Relaxed structures: KNaPH

In KNaPH, every P atom was replaced by As or Sb. Each began in the structure of KNaPH, and the atoms and the lattice relaxed within its symmetry.

KNaPH (P3m1), relaxed in vdW-DF2 (VASP):
{"group": "P3m1", "cell": {"a": 5.016, "c": 4.423}, "sites": [["H", "1a", 0, 0, 0.1818], ["K", "1b", "1/3", "2/3", 0.9936], ["Na", "1c", "2/3", "1/3", 0.5095], ["P", "1a", 0, 0, 0.5087]]}

KNaPH (P3m1), relaxed in HISS (our DFT code):
{"group": "P3m1", "cell": {"a": 4.965, "c": 4.33}, "sites": [["H", "1a", 0, 0, 0.1758], ["K", "1b", "1/3", "2/3", 0.998], ["Na", "1c", "2/3", "1/3", 0.5127], ["P", "1a", 0, 0, 0.5072]]}

KNaAsH (P3m1), relaxed in vdW-DF2 (VASP):
{"group": "P3m1", "cell": {"a": 5.165, "c": 4.538}, "sites": [["As", "1a", 0, 0, 0.5143], ["H", "1a", 0, 0, 0.1666], ["K", "1b", "1/3", "2/3", 0.0012], ["Na", "1c", "2/3", "1/3", 0.5116]]}

KNaAsH (P3m1), relaxed in r2SCAN+D3(BJ)-ATM (our DFT code):
{"group": "P3m1", "cell": {"a": 5.049, "c": 4.344}, "sites": [["As", "1a", 0, 0, 0.5135], ["H", "1a", 0, 0, 0.1587], ["K", "1b", "1/3", "2/3", 0.0073], ["Na", "1c", "2/3", "1/3", 0.5143]]}

KNaAsH (P3m1), relaxed in HISS (our DFT code):
{"group": "P3m1", "cell": {"a": 5.095, "c": 4.421}, "sites": [["As", "1a", 0, 0, 0.5122], ["H", "1a", 0, 0, 0.1648], ["K", "1b", "1/3", "2/3", 0.0027], ["Na", "1c", "2/3", "1/3", 0.5141]]}

KNaSbH (P3m1), relaxed in PBEsol (our DFT code):
{"group": "P3m1", "cell": {"a": 5.375, "c": 4.488}, "sites": [["H", "1a", 0, 0, 0.1267], ["K", "1b", "1/3", "2/3", 0.0187], ["Na", "1c", "2/3", "1/3", 0.5284], ["Sb", "1a", 0, 0, 0.5198]]}

KNaSbH (P3m1), relaxed in vdW-DF2 (VASP):
{"group": "P3m1", "cell": {"a": 5.474, "c": 4.754}, "sites": [["H", "1a", 0, 0, 0.1416], ["K", "1b", "1/3", "2/3", 0.0115], ["Na", "1c", "2/3", "1/3", 0.5232], ["Sb", "1a", 0, 0, 0.5174]]}

KNaSbH (P3m1), relaxed in r2SCAN+D3(BJ)-ATM (our DFT code):
{"group": "P3m1", "cell": {"a": 5.36, "c": 4.567}, "sites": [["H", "1a", 0, 0, 0.1349], ["K", "1b", "1/3", "2/3", 0.0158], ["Na", "1c", "2/3", "1/3", 0.5266], ["Sb", "1a", 0, 0, 0.5165]]}

KNaSbH (P3m1), relaxed in HISS (our DFT code):
{"group": "P3m1", "cell": {"a": 5.414, "c": 4.637}, "sites": [["H", "1a", 0, 0, 0.1411], ["K", "1b", "1/3", "2/3", 0.0115], ["Na", "1c", "2/3", "1/3", 0.5265], ["Sb", "1a", 0, 0, 0.5145]]}

KNaSbH (P3m1), relaxed in HSE06 (VASP):
{"group": "P3m1", "cell": {"a": 5.413, "c": 4.631}, "sites": [["H", "1a", 0, 0, 0.1386], ["K", "1b", "1/3", "2/3", 0.0135], ["Na", "1c", "2/3", "1/3", 0.5249], ["Sb", "1a", 0, 0, 0.5167]]}

KNaAsH (P3m1), held on the lattice of KNaPH, relaxed in r2SCAN (our DFT code):
{"group": "P3m1", "cell": {"a": 4.966, "c": 4.319}, "sites": [["As", "1a", 0, 0, 0.5143], ["H", "1a", 0, 0, 0.1575], ["K", "1b", "1/3", "2/3", 0.0076], ["Na", "1c", "2/3", "1/3", 0.5144]]}

KNaAsH (P3m1), held on the lattice of KNaPH, relaxed in PBEsol (our DFT code):
{"group": "P3m1", "cell": {"a": 4.95, "c": 4.206}, "sites": [["As", "1a", 0, 0, 0.5174], ["H", "1a", 0, 0, 0.1457], ["K", "1b", "1/3", "2/3", 0.0118], ["Na", "1c", "2/3", "1/3", 0.5187]]}

KNaAsH (P3m1), held on the lattice of KNaPH, relaxed in vdW-DF2 (VASP):
{"group": "P3m1", "cell": {"a": 5.016, "c": 4.423}, "sites": [["As", "1a", 0, 0, 0.5156], ["H", "1a", 0, 0, 0.1594], ["K", "1b", "1/3", "2/3", 0.0049], ["Na", "1c", "2/3", "1/3", 0.5137]]}

KNaAsH (P3m1), held on the lattice of KNaPH, relaxed in r2SCAN+D3(BJ)-ATM (our DFT code):
{"group": "P3m1", "cell": {"a": 4.933, "c": 4.254}, "sites": [["As", "1a", 0, 0, 0.5148], ["H", "1a", 0, 0, 0.1527], ["K", "1b", "1/3", "2/3", 0.0095], ["Na", "1c", "2/3", "1/3", 0.5167]]}

KNaAsH (P3m1), held on the lattice of KNaPH, relaxed in HISS (our DFT code):
{"group": "P3m1", "cell": {"a": 4.965, "c": 4.329}, "sites": [["As", "1a", 0, 0, 0.5127], ["H", "1a", 0, 0, 0.1582], ["K", "1b", "1/3", "2/3", 0.0061], ["Na", "1c", "2/3", "1/3", 0.5167]]}

KNaAsH (P3m1), held on the lattice of KNaPH, relaxed in HSE06 (VASP):
{"group": "P3m1", "cell": {"a": 4.974, "c": 4.336}, "sites": [["As", "1a", 0, 0, 0.5141], ["H", "1a", 0, 0, 0.1573], ["K", "1b", "1/3", "2/3", 0.0065], ["Na", "1c", "2/3", "1/3", 0.5158]]}
